Orthorhombic Pt2CoPdNi12 from first principles

This crystal was modelled from MnCoNi6 (Pmm2; itself made from Ni3Fe by substitution) by replacing Mn by Pt, then replacing 50% of the Co by Pd in an ordered pattern.

Method
The geometry is from r2SCAN (VASP, 450 eV cutoff) under symmetry constraints. Values from PBEsol (VASP) and the machine-learned potential PET-OMat-S follow a separate relaxation.

Computing times, on virtual CPUs of a shared Intel Xeon server
Method | k-points | One run
r2SCAN (VASP) | 6×6×6 | 11 min on 16 CPUs
PBEsol (VASP) | 6×6×6 | 2.9 min on 12 CPUs
revTPSS (VASP) | 6×6×6 | 12 min on 16 CPUs
PET-OMat-S | n/a | under 1 s on 1 CPU
One run is the wall time to compute the 16-atom cell from scratch, at fixed geometry with those k-points, plus any analysis of its bands, orbitals and charges, which differs between methods.

r2SCAN tends to overstate a metal's moments. The density of states is a broadened average over interpolated bands, and can be 20% or more from the value at the Fermi level itself. The spins were started parallel, and another order may lie lower. The k-mesh alone can make changes of about 3% in the density of states, so its trend here is hardly resolved.

Structure
Orthorhombic, Fmm2 (No. 42), with a = 8.330 Å, b = 10.121 Å, c = 8.768 Å
Pt 8b (1/4, 1/4, 0.168)
Pd 4a (0, 0, 0.332)
Co 4a (0, 0, 0.833)
Ni 8c (0, 0.2556, 0.337), 8d (0.257, 0, 0.163), 16e (0.257, 0.1218, 0.417), 8c (0, 0.3762, 0.088), 8c (0, 0.1221, 0.077)

Stability
At 0 K, PET-OMat-S finds no imaginary vibration at the zone centre. Its r2SCAN energy of mixing from PtCoNi6 and PtPdNi6 in the Pmm2 structure is −5 meV/atom.

Properties
Property | r2SCAN | PBEsol | PET-OMat-S
Formation energy (eV/atom) | −0.009 | −0.005 | −0.011
Spin moment per atom (μB) | 0.75 | 0.67 | n/a
Volume per atom (Å³) | 11.55 | 11.33 | 11.79
Bulk modulus (GPa) | n/a | n/a | 200
Density of states within 0.4 eV of E_F (states/eV per atom) | 1.25 | 1.52 | n/a

It has no band gap in r2SCAN, and the states at the Fermi level are mainly Ni d.